MgNiSi (Pnma)

The starting structure is a calculated one from the Open Quantum Materials Database.

How was it computed?
r2SCAN: meta-GGA DFT (our DFT code), gave the structure
HSE06: hybrid DFT (our DFT code), at the r2SCAN geometry
PBEsol: plane-wave DFT (our DFT code), relaxed for itself

Computing times, on virtual CPUs of a shared AMD EPYC server
Method | k-points | One run
r2SCAN (our DFT code) | 5×8×5 | 56 s on 1 CPU
r2SCAN (VASP) | 5×8×5 | not given
PBEsol (our DFT code) | 5×8×5 | 51 s on 1 CPU
TM (VASP) | 5×8×5 | not given
r2SCAN+rVV10 (our DFT code) | 5×8×5 | 40 s on 1 CPU
HSE06 (our DFT code) | 5×8×5 | 52 s on 6 CPUs
HSE12s (our DFT code) | 5×8×5 | 55 s on 6 CPUs
One run is the wall time to compute the 12-atom cell from scratch, at fixed geometry with those k-points, plus any analysis of its bands, orbitals and charges, which differs between methods.

The properties listed below are for a state with no moment on Ni. HSE06 tends to make a metal's bands too wide and its moments too large, so a GGA is often nearer to measurement. The density of states is a broadened average over interpolated bands, and can be 20% or more from the value at the Fermi level itself.

What does the calculation predict?
Property | Method and value
Formation energy (eV/atom) | r2SCAN gives −0.430, PBEsol gives −0.476
Volume per atom (Å³) | r2SCAN gives 14.06, PBEsol gives 13.98
Bulk modulus (GPa) | PBEsol gives 117
Density of states within 0.4 eV of E_F (states/eV per atom) | r2SCAN gives 0.35, HSE06 gives 0.28, PBEsol gives 0.37
Shear modulus (GPa) | PBEsol gives 57
Debye temperature from elasticity (K) | PBEsol gives 495

It has no band gap in r2SCAN. It has none in HSE06 or HSE12s either.

What is known of its stability?
At 0 K, PBEsol finds no imaginary vibration at the zone centre.

Where are the atoms?
The crystal is orthorhombic (Pnma). Its primitive cell in POSCAR format:
MgNiSi
1.0
6.3532 0 0
0 3.9507 0
0 0 6.7219
Mg Si Ni
4 4 4
Direct
0.5047 0.25 0.6858
0.4953 0.75 0.3142
0.9953 0.75 0.1858
0.0047 0.25 0.8142
0.7038 0.25 0.1176
0.2962 0.75 0.8824
0.7962 0.75 0.6176
0.2038 0.25 0.3824
0.8467 0.25 0.4424
0.1533 0.75 0.5576
0.6533 0.75 0.9424
0.3467 0.25 0.0576